Magnetic moments of NaSbVO4 (P4322)

The starting structure is that of LiMnSbO4 (P4322), with Mn replaced by V, and Li replaced by Na.

VASP relaxed the atoms and the lattice in PBE+U, with PBE PAW potentials (O, Na_pv, V_pv, Sb), a 520 eV cutoff, Gaussian smearing of 0.05 eV, U = 3.25 eV on V d and 4×4×3 k-points along the computed cell's own vectors. r2SCAN was run once at that geometry, with no U, from the same starting spins. The spins are collinear and spin–orbit coupling is left out, so no moment has an orbital part. An atom's moment is the part within a sphere round it, so the atoms' moments needn't add up to the cell's. In a test, such moments on V to Ni lay typically 0.2 to 0.4 μB from measured ordered moments. In a test, a search of spin orders like the one below ended with antiparallel spins for three in four known antiferromagnets, and with parallel ones for seven in eight ferromagnets.

Computing times, on virtual CPUs of a shared Intel Xeon server
Method | k-points | Work | Runs | Total CPU time
PBE+U (VASP) | 4×4×3 | 1 cell of 28 atoms, relaxed | 6 | 2.9 h
r2SCAN (VASP) | 4×4×3 | 1 cell of 28 atoms, fixed geometry | 1 | 72 min
A total includes any relaxation, mostly from another method's geometry, and further runs for band edges, spin states, other properties or references, whose cells and meshes can differ.

A machine-learned potential finds that the relaxed structure, once disturbed, distorts and gains about 40 meV per atom or more. The PBE+U formation energy is against the pure elements, each relaxed by the same method but with no U on V. It includes the fitted corrections of Wang et al. (2021) that the Materials Project uses: −0.687 eV for each O and −1.700 eV for each V. In a test on known compounds, such values lay typically 0.05 eV per atom from measured enthalpies, and over 0.18 in one case of ten. It doesn't show whether the crystal is stable against other compounds.

Net spin moment of the 28-atom cell: PBE+U gives 0.00 μB, r2SCAN gives 0.01 μB
Formation energy: PBE+U gives −1.960 eV/atom
Volume: PBE+U gives 13.29 Å³ per atom

In PBE+U the state given has antiparallel spins that cancel, and a gap at the computed k-points. Its spins started with sizes of 3 μB on V. The crystal was first relaxed from a start with parallel spins, and two other patterns of signs were then tried at that geometry. The lower lay 25 meV per atom of V below the first state, so it was relaxed in its turn and is the one given. The first had parallel spins, with a net moment of 7.23 μB for this cell. An order that wasn't tried may lie lower. The relaxation kept the symmetry of the atoms and their starting spins. Any distortions of under 0.02 Å were then averaged out.

The crystal is tetragonal (P4322). Its 28-atom cell in JSON:
{"lattice_angstrom": [[6.4215, 0.0, 0.0], [0.0, 6.4215, 0.0], [0.0, 0.0, 9.0231]], "species": ["O", "O", "O", "O", "O", "O", "O", "O", "O", "O", "O", "O", "O", "O", "O", "O", "Na", "Na", "Na", "Na", "V", "V", "V", "V", "Sb", "Sb", "Sb", "Sb"], "fractional": [[0.7267, 0.9898, 0.5125], [0.2733, 0.9898, 0.4875], [0.0102, 0.2733, 0.2375], [0.9898, 0.2733, 0.7625], [0.0102, 0.7267, 0.2625], [0.9898, 0.7267, 0.7375], [0.7267, 0.0102, 0.9875], [0.2733, 0.0102, 0.0125], [0.5132, 0.2702, 0.2622], [0.4868, 0.2702, 0.7378], [0.7298, 0.4868, 0.4878], [0.2702, 0.4868, 0.5122], [0.7298, 0.5132, 0.0122], [0.2702, 0.5132, 0.9878], [0.4868, 0.7298, 0.7622], [0.5132, 0.7298, 0.2378], [0.7792, 0.0, 0.25], [0.2208, 0.0, 0.75], [0.0, 0.2208, 0.5], [0.0, 0.7792, 0.0], [0.264, 0.264, 0.125], [0.736, 0.736, 0.625], [0.736, 0.264, 0.875], [0.264, 0.736, 0.375], [0.5, 0.2196, 0.5], [0.7804, 0.5, 0.25], [0.2196, 0.5, 0.75], [0.5, 0.7804, 0.0]]}

Spin moments in μB, in the same order of atoms:
PBE+U: −0.02 0.02 −0.02 0.02 0.02 −0.02 0.02 −0.02 −0.03 0.03 −0.03 0.03 0.03 −0.03 −0.03 0.03 0.00 0.00 0.00 0.00 1.89 1.89 −1.89 −1.89 0.00 0.00 0.00 0.00
r2SCAN: −0.02 0.02 −0.02 0.02 0.02 −0.02 0.02 −0.02 −0.02 0.02 −0.02 0.02 0.02 −0.02 −0.02 0.02 0.00 0.00 0.00 0.00 1.78 1.78 −1.78 −1.78 0.00 0.00 0.00 0.00